Relaxed structures: FeCoB2

Biaxial strain was applied to FeCoB2 in the (001) plane. Positive strain is tensile. Indices refer to the conventional cell of the ordered crystal (Pmn21). The atoms and the rest of the lattice relaxed, so that the only stress is the imposed one.

FeCoB2 (Pmn21), +1% biaxial strain in the (001) plane, spin-polarized, relaxed in PBEsol (GPAW):
{"group": "Pmn2_1", "cell": {"a": 3.017, "b": 5.294, "c": 3.9}, "sites": [["B", "2a", 0, 0.2222, 0.6223], ["B", "2a", 0, 0.7102, 0.8776], ["Co", "2a", 0, 0.5748, 0.3763], ["Fe", "2a", 0, 0.0689, 0.1238]]}

FeCoB2 (Pmn21), +2% biaxial strain in the (001) plane, spin-polarized, relaxed in PBEsol (GPAW):
{"group": "Pmn2_1", "cell": {"a": 3.047, "b": 5.346, "c": 3.871}, "sites": [["B", "2a", 0, 0.2224, 0.6222], ["B", "2a", 0, 0.7107, 0.8777], ["Co", "2a", 0, 0.5742, 0.3773], ["Fe", "2a", 0, 0.0682, 0.1227]]}

FeCoB2 (Pmn21), +3% biaxial strain in the (001) plane, spin-polarized, relaxed in PBEsol (GPAW):
{"group": "Pmn2_1", "cell": {"a": 3.077, "b": 5.399, "c": 3.843}, "sites": [["B", "2a", 0, 0.2227, 0.6221], ["B", "2a", 0, 0.7112, 0.8779], ["Co", "2a", 0, 0.5738, 0.3783], ["Fe", "2a", 0, 0.0676, 0.1218]]}

FeCoB2 (Pmn21), +3% biaxial strain in the (001) plane, other dimensions held, spin-polarized, relaxed in PBEsol (GPAW):
{"group": "Pmn2_1", "cell": {"a": 3.077, "b": 5.399, "c": 3.932}, "sites": [["B", "2a", 0, 0.2233, 0.6209], ["B", "2a", 0, 0.7099, 0.8791], ["Co", "2a", 0, 0.5745, 0.3772], ["Fe", "2a", 0, 0.0678, 0.1229]]}
